Relaxed structures: MoSTe

In MoSTe, every Mo atom was replaced by Ti, V or W. Each began in the structure of MoSTe, and the atoms and the lattice relaxed within its symmetry.

MoSTe (P-6m2), relaxed in vdW-DF3-opt2 (Quantum ESPRESSO):
{"group": "P-6m2", "cell": {"a": 3.343, "c": 13.213}, "sites": [["Mo", "1b", 0, 0, 0.5], ["Mo", "1e", "2/3", "1/3", 0], ["S", "2g", 0, 0, 0.1146], ["Te", "2i", "2/3", "1/3", 0.3567]]}

MoSTe (P-6m2), relaxed in HSE06+D3(BJ) (our DFT code):
{"group": "P-6m2", "cell": {"a": 3.265, "c": 12.685}, "sites": [["Mo", "1b", 0, 0, 0.5], ["Mo", "1e", "2/3", "1/3", 0], ["S", "2g", 0, 0, 0.1184], ["Te", "2i", "2/3", "1/3", 0.3526]]}

MoSTe (P-6m2), relaxed in LDA (CP2K):
{"group": "P-6m2", "cell": {"a": 3.312, "c": 12.949}, "sites": [["Mo", "1b", 0, 0, 0.5], ["Mo", "1e", "2/3", "1/3", 0], ["S", "2g", 0, 0, 0.1156], ["Te", "2i", "2/3", "1/3", 0.3547]]}

TiSTe (P-6m2), spin-polarized, relaxed in r2SCAN+D3(BJ) (our DFT code):
{"group": "P-6m2", "cell": {"a": 3.494, "c": 12.981}, "sites": [["S", "2g", 0, 0, 0.1122], ["Te", "2i", "2/3", "1/3", 0.357], ["Ti", "1b", 0, 0, 0.5], ["Ti", "1e", "2/3", "1/3", 0]]}

TiSTe (P-6m2), spin-polarized, relaxed in r2SCAN+rVV10 (VASP):
{"group": "P-6m2", "cell": {"a": 3.504, "c": 13.086}, "sites": [["S", "2g", 0, 0, 0.1115], ["Te", "2i", "2/3", "1/3", 0.3578], ["Ti", "1b", 0, 0, 0.5], ["Ti", "1e", "2/3", "1/3", 0]]}

TiSTe (P-6m2), spin-polarized, relaxed in HSE06+D3(BJ) (our DFT code):
{"group": "P-6m2", "cell": {"a": 3.44, "c": 12.484}, "sites": [["S", "2g", 0, 0, 0.1158], ["Te", "2i", "2/3", "1/3", 0.3532], ["Ti", "1b", 0, 0, 0.5], ["Ti", "1e", "2/3", "1/3", 0]]}

TiSTe (P-6m2), spin-polarized, relaxed in LDA (SIESTA):
{"group": "P-6m2", "cell": {"a": 3.407, "c": 12.61}, "sites": [["S", "2g", 0, 0, 0.1159], ["Te", "2i", "2/3", "1/3", 0.3482], ["Ti", "1b", 0, 0, 0.5], ["Ti", "1e", "2/3", "1/3", 0]]}

VSTe (P-6m2), spin-polarized, relaxed in rVV10 (our DFT code):
{"group": "P-6m2", "cell": {"a": 3.385, "c": 13.046}, "sites": [["S", "2g", 0, 0, 0.1111], ["Te", "2i", "2/3", "1/3", 0.3564], ["V", "1b", 0, 0, 0.5], ["V", "1e", "2/3", "1/3", 0]]}

VSTe (P-6m2), spin-polarized, relaxed in r2SCAN+rVV10 (VASP):
{"group": "P-6m2", "cell": {"a": 3.384, "c": 13.022}, "sites": [["S", "2g", 0, 0, 0.1101], ["Te", "2i", "2/3", "1/3", 0.3598], ["V", "1b", 0, 0, 0.5], ["V", "1e", "2/3", "1/3", 0]]}

VSTe (P-6m2), spin-polarized, relaxed in HSE06+D3(BJ) (our DFT code):
{"group": "P-6m2", "cell": {"a": 3.306, "c": 12.421}, "sites": [["S", "2g", 0, 0, 0.1143], ["Te", "2i", "2/3", "1/3", 0.3525], ["V", "1b", 0, 0, 0.5], ["V", "1e", "2/3", "1/3", 0]]}

VSTe (P-6m2), spin-polarized, relaxed in LDA (SIESTA) (doubtful):
{"group": "P-6m2", "cell": {"a": 3.28, "c": 12.416}, "sites": [["S", "2g", 0, 0, 0.1141], ["Te", "2i", "2/3", "1/3", 0.3498], ["V", "1b", 0, 0, 0.5], ["V", "1e", "2/3", "1/3", 0]]}

WSTe (P-6m2), relaxed in vdW-DF3-opt2 (Quantum ESPRESSO):
{"group": "P-6m2", "cell": {"a": 3.341, "c": 13.296}, "sites": [["S", "2g", 0, 0, 0.1144], ["Te", "2i", "2/3", "1/3", 0.3569], ["W", "1b", 0, 0, 0.5], ["W", "1e", "2/3", "1/3", 0]]}

WSTe (P-6m2), relaxed in LDA (SIESTA):
{"group": "P-6m2", "cell": {"a": 3.308, "c": 12.886}, "sites": [["S", "2g", 0, 0, 0.1171], ["Te", "2i", "2/3", "1/3", 0.352], ["W", "1b", 0, 0, 0.5], ["W", "1e", "2/3", "1/3", 0]]}

TiSTe (P-6m2), held on the lattice of MoSTe, spin-polarized, relaxed in r2SCAN+D3(BJ) (our DFT code):
{"group": "P-6m2", "cell": {"a": 3.338, "c": 13.249}, "sites": [["S", "2g", 0, 0, 0.1124], ["Te", "2i", "2/3", "1/3", 0.3512], ["Ti", "1b", 0, 0, 0.5], ["Ti", "1e", "2/3", "1/3", 0]]}

TiSTe (P-6m2), held on the lattice of MoSTe, spin-polarized, relaxed in rVV10 (our DFT code):
{"group": "P-6m2", "cell": {"a": 3.394, "c": 13.344}, "sites": [["S", "2g", 0, 0, 0.1127], ["Te", "2i", "2/3", "1/3", 0.3507], ["Ti", "1b", 0, 0, 0.5], ["Ti", "1e", "2/3", "1/3", 0]]}

TiSTe (P-6m2), held on the lattice of MoSTe, spin-polarized, relaxed in r2SCAN+rVV10 (VASP):
{"group": "P-6m2", "cell": {"a": 3.346, "c": 13.336}, "sites": [["S", "2g", 0, 0, 0.1119], ["Te", "2i", "2/3", "1/3", 0.3499], ["Ti", "1b", 0, 0, 0.5], ["Ti", "1e", "2/3", "1/3", 0]]}

TiSTe (P-6m2), held on the lattice of MoSTe, spin-polarized, relaxed in HSE06+D3(BJ) (our DFT code) (doubtful):
{"group": "P-6m2", "cell": {"a": 3.266, "c": 12.683}, "sites": [["S", "2g", 0, 0, 0.1168], ["Te", "2i", "2/3", "1/3", 0.3428], ["Ti", "1b", 0, 0, 0.5], ["Ti", "1e", "2/3", "1/3", 0]]}

TiSTe (P-6m2), held on the lattice of MoSTe, spin-polarized, relaxed in LDA (SIESTA):
{"group": "P-6m2", "cell": {"a": 3.311, "c": 12.88}, "sites": [["S", "2g", 0, 0, 0.1156], ["Te", "2i", "2/3", "1/3", 0.3461], ["Ti", "1b", 0, 0, 0.5], ["Ti", "1e", "2/3", "1/3", 0]]}
